Relaxed structures: CrMoCN

One point defect at a time was put into CrMoCN: C-on-N antisite; Mo vacancy; N interstitial. The perfect cell has 32 atoms. Its lattice was held, and the atoms relaxed.

A neutral C-on-N antisite in CrMoCN (P-6m2), 32-atom cell, relaxed in PBEsol:
{"group": "P3m1", "cell": {"a": 5.535, "c": 10.835}, "sites": [["C", "1b", "1/3", "2/3", 0.3858], ["C", "1b", "1/3", "2/3", 0.6156], ["C", "1c", "2/3", "1/3", 0.114], ["C", "3d", 0.3333, 0.1667, 0.6154], ["C", "3d", 0.3337, 0.1668, 0.3845], ["Cr", "1a", 0, 0, 0.0002], ["Cr", "1a", 0, 0, 0.5002], ["Cr", "3d", 0.0009, 0.5004, 0.9998], ["Cr", "3d", 0.5001, 0.0002, 0.5003], ["Mo", "1a", 0, 0, 0.2513], ["Mo", "1a", 0, 0, 0.7493], ["Mo", "3d", 0.0002, 0.5001, 0.2506], ["Mo", "3d", 0.5002, 0.0004, 0.7492], ["N", "1c", "2/3", "1/3", 0.8866], ["N", "3d", 0.1661, 0.3322, 0.886], ["N", "3d", 0.167, 0.334, 0.1133]]}

A neutral Mo vacancy in CrMoCN (P-6m2), 32-atom cell, relaxed in PBEsol:
{"group": "P3m1", "cell": {"a": 5.535, "c": 10.835}, "sites": [["C", "1b", "1/3", "2/3", 0.3838], ["C", "1b", "1/3", "2/3", 0.6166], ["C", "3d", 0.33, 0.165, 0.3822], ["C", "3d", 0.3336, 0.1668, 0.6146], ["Cr", "1a", 0, 0, 0.0055], ["Cr", "1a", 0, 0, 0.4974], ["Cr", "3d", 0.0007, 0.5003, 0.4989], ["Cr", "3d", 0.005, 0.5025, 0.0012], ["Mo", "1a", 0, 0, 0.749], ["Mo", "3d", 0.5002, 0.0004, 0.7492], ["Mo", "3d", 0.5049, 0.0097, 0.2519], ["N", "1c", "2/3", "1/3", 0.1139], ["N", "1c", "2/3", "1/3", 0.8875], ["N", "3d", 0.1664, 0.3328, 0.8879], ["N", "3d", 0.1689, 0.3379, 0.1125]]}

A neutral N interstitial in CrMoCN (P-6m2), 32-atom cell, relaxed in PBEsol:
{"group": "P3m1", "cell": {"a": 5.535, "c": 10.835}, "sites": [["C", "1a", 0, 0, 0.3778], ["C", "1a", 0, 0, 0.565], ["C", "3d", 0.0035, 0.5017, 0.6159], ["C", "3d", 0.5016, 0.0033, 0.3787], ["Cr", "1c", "2/3", "1/3", 0.0007], ["Cr", "1c", "2/3", "1/3", 0.4992], ["Cr", "3d", 0.1654, 0.3309, 0.0019], ["Cr", "3d", 0.1751, 0.3503, 0.4908], ["Mo", "1c", "2/3", "1/3", 0.2484], ["Mo", "1c", "2/3", "1/3", 0.7501], ["Mo", "3d", 0.1662, 0.3324, 0.247], ["Mo", "3d", 0.1815, 0.363, 0.7579], ["N", "1a", 0, 0, 0.683], ["N", "1b", "1/3", "2/3", 0.1142], ["N", "1b", "1/3", "2/3", 0.8955], ["N", "3d", 0.3339, 0.1669, 0.113], ["N", "3d", 0.3357, 0.1678, 0.8886]]}
